SrGeZnSb2 (Cmc21)

This crystal was derived from BaSnZnSb2 (Cmc21) by replacing Ba by Sr, then replacing Sn by Ge.

r2SCAN: meta-GGA DFT (VASP), gave the structure
PBEsol: plane-wave DFT (GPAW), relaxed for itself
PET-MAD-S 1.6: machine-learned potential, relaxed for itself

Computing times, on virtual CPUs of a shared AMD EPYC server
Method | k-points | One run
r2SCAN (VASP) | 7×7×4 | not given
PBEsol (GPAW) | 7×7×4 | 9.9 min on 8 CPUs
TPSS (VASP) | 7×7×4 | not given
PET-MAD-S 1.6 | n/a | under 1 s on 1 CPU
One run is the wall time to compute the 10-atom cell from scratch, at fixed geometry with those k-points, plus any analysis of its bands, orbitals and charges, which differs between methods.

Optical values are for the mean permittivity over polarisations, from direct transitions, broadened by 0.1 eV or more, and lack excitons, local fields and phonons. They have a k-mesh of their own (10×10×6), which can leave them a few per cent off. Free electrons have Gaussian fillings of 0.2 eV here, and an assumed damping of 0.1 eV. In tests on known metals, the reflectance of orange or red light was typically 5 points off, but up to 30 in coloured ones such as copper and gold. In tests on known crystals, the index and extinction at 193 nm were typically 0.1 off, and at times 0.6. The density of states is a broadened average over interpolated bands, and can be 20% or more from the value at the Fermi level itself.

Property | r2SCAN | PBEsol | PET-MAD-S 1.6
Formation energy (eV/atom) | −0.413 | −0.368 | −0.404
Volume per atom (Å³) | 27.83 | 26.31 | 27.43
Reflectance at 589 nm (%) | 49.1 | 55.1 | n/a
Refractive index at 589 nm | 3.34 | 3.89 | n/a
Extinction coefficient at 193 nm | 2.14 | 2.12 | n/a
Bulk modulus (GPa) | n/a | n/a | 42
Density of states at E_F (states/eV per atom) | 0.08 | 0.14 | n/a

It has no band gap in r2SCAN.

At 0 K, PET-MAD-S 1.6 finds no imaginary vibration in a supercell of 20 atoms.

Orthorhombic, Cmc21 (No. 36), with a = 4.570 Å, b = 17.174 Å, c = 7.092 Å
Zn 4a (0, 0.6087, 0.127)
Ge 4a (0, 0.0320, 0.806)
Sb 4a (0, 0.1742, 0.000), 4a (0, 0.5411, 0.476)
Sr 4a (0, 0.1824, 0.498)